Relaxed structures: Sc2InN3

One point defect at a time was put into Sc2InN3: Sc vacancy (site 2 of 3); In vacancy. The perfect cell has 24 atoms. Its lattice was held, and the atoms relaxed.

A neutral Sc vacancy (site 2 of 3) in Sc2InN3 (C2/m), 24-atom cell, relaxed in PBE (VASP):
23
Lattice="1.8924 -3.2531 -5.2659 1.8924 3.2531 -5.2659 6.5508 -1.6265 5.2401" pbc="T T T"
In 5.565 0.026 -7.904
N 6.599 -1.601 -6.552
N 3.767 -0.1 -6.457
Sc 1.892 0 -5.266
Sc 4.64 1.625 -5.34
Sc 4.735 -1.621 -5.248
N 8.459 -1.73 -4.097
N 2.905 -1.627 -4.086
N 5.673 0.02 -4.016
N 2.774 1.624 -4.005
In 6.679 -1.593 -2.65
In 3.657 -0.033 -2.642
Sc 0.946 1.627 -2.633
N 7.561 -3.25 -1.287
N 4.662 -1.646 -1.275
N 7.43 0.001 -1.206
N 1.876 0.103 -1.194
Sc 5.696 -3.252 0.048
Sc 0 0 0
Sc 5.6 -0.006 -0.043
N 6.568 -1.527 1.166
N 3.737 -0.025 1.26
In 4.771 -1.653 2.612

A neutral In vacancy in Sc2InN3 (C2/m), 24-atom cell, spin-polarized, relaxed in PBE (VASP):
23
Lattice="1.8924 -3.2531 -5.2659 1.8924 3.2531 -5.2659 6.5508 -1.6265 5.2401" pbc="T T T"
Sc 2.932 -1.59 -7.899
N 3.643 -0.001 -6.531
N 6.627 -1.68 -6.43
Sc 4.693 -1.626 -5.259
Sc 7.479 -0.005 -5.349
Sc 4.694 1.623 -5.266
Sc 1.95 -3.252 -5.216
N 2.74 -1.571 -4.065
N 2.744 1.571 -4.063
N 8.545 -1.625 -3.98
N 5.623 -0.001 -4.019
In 6.523 -1.659 -2.657
Sc 1.003 -1.657 -2.649
In 3.723 -0.003 -2.627
N 7.526 -3.265 -1.313
N 1.836 0.004 -1.287
N 7.553 0.014 -1.315
N 4.733 -1.572 -1.166
Sc 8.418 -1.629 -0.053
Sc 5.685 0.009 -0.002
N 3.809 -0.001 1.149
N 6.626 -1.631 1.28
In 4.64 -1.599 2.611
